Relaxed structures: C2GeSi

Hydrostatic pressure was applied to C2GeSi. The atoms and the lattice relaxed at each pressure.

C2GeSi (R3m), at 2 GPa, relaxed in r2SCAN+rVV10 (VASP):
{"group": "R3m", "cell": {"a": 2.883, "c": 39.123}, "sites": [["C", "3a", 0, 0, 0.0266], ["C", "3a", 0, 0, 0.4778], ["C", "3a", 0, 0, 0.7065], ["C", "3a", 0, 0, 0.7458], ["Ge", "3a", 0, 0, 0.2255], ["Ge", "3a", 0, 0, 0.9748], ["Si", "3a", 0, 0, 0.1624], ["Si", "3a", 0, 0, 0.4306]]}

C2GeSi (R3m), at 2 GPa, relaxed in rev-vdW-DF2 (VASP):
{"group": "R3m", "cell": {"a": 2.895, "c": 39.199}, "sites": [["C", "3a", 0, 0, 0.0265], ["C", "3a", 0, 0, 0.4779], ["C", "3a", 0, 0, 0.7062], ["C", "3a", 0, 0, 0.7454], ["Ge", "3a", 0, 0, 0.2262], ["Ge", "3a", 0, 0, 0.9744], ["Si", "3a", 0, 0, 0.1627], ["Si", "3a", 0, 0, 0.4307]]}

C2GeSi (R3m), at 4 GPa, relaxed in r2SCAN+rVV10 (VASP):
{"group": "R3m", "cell": {"a": 2.871, "c": 38.709}, "sites": [["C", "3a", 0, 0, 0.026], ["C", "3a", 0, 0, 0.4783], ["C", "3a", 0, 0, 0.706], ["C", "3a", 0, 0, 0.7456], ["Ge", "3a", 0, 0, 0.2266], ["Ge", "3a", 0, 0, 0.9738], ["Si", "3a", 0, 0, 0.1631], ["Si", "3a", 0, 0, 0.4307]]}

C2GeSi (R3m), at 4 GPa, relaxed in rev-vdW-DF2 (VASP):
{"group": "R3m", "cell": {"a": 2.883, "c": 38.742}, "sites": [["C", "3a", 0, 0, 0.2547], ["C", "3a", 0, 0, 0.2943], ["C", "3a", 0, 0, 0.5216], ["C", "3a", 0, 0, 0.9742], ["Ge", "3a", 0, 0, 0.0268], ["Ge", "3a", 0, 0, 0.7726], ["Si", "3a", 0, 0, 0.5692], ["Si", "3a", 0, 0, 0.8365]]}

C2GeSi (R3m), at 8 GPa, relaxed in r2SCAN+rVV10 (VASP):
{"group": "R3m", "cell": {"a": 2.85, "c": 38.053}, "sites": [["C", "3a", 0, 0, 0.2546], ["C", "3a", 0, 0, 0.2949], ["C", "3a", 0, 0, 0.521], ["C", "3a", 0, 0, 0.9749], ["Ge", "3a", 0, 0, 0.0277], ["Ge", "3a", 0, 0, 0.7719], ["Si", "3a", 0, 0, 0.5691], ["Si", "3a", 0, 0, 0.8359]]}

C2GeSi (R3m), at 8 GPa, relaxed in rev-vdW-DF2 (VASP):
{"group": "R3m", "cell": {"a": 2.86, "c": 38.141}, "sites": [["C", "3a", 0, 0, 0.255], ["C", "3a", 0, 0, 0.2951], ["C", "3a", 0, 0, 0.521], ["C", "3a", 0, 0, 0.9749], ["Ge", "3a", 0, 0, 0.0281], ["Ge", "3a", 0, 0, 0.7712], ["Si", "3a", 0, 0, 0.5691], ["Si", "3a", 0, 0, 0.8355]]}
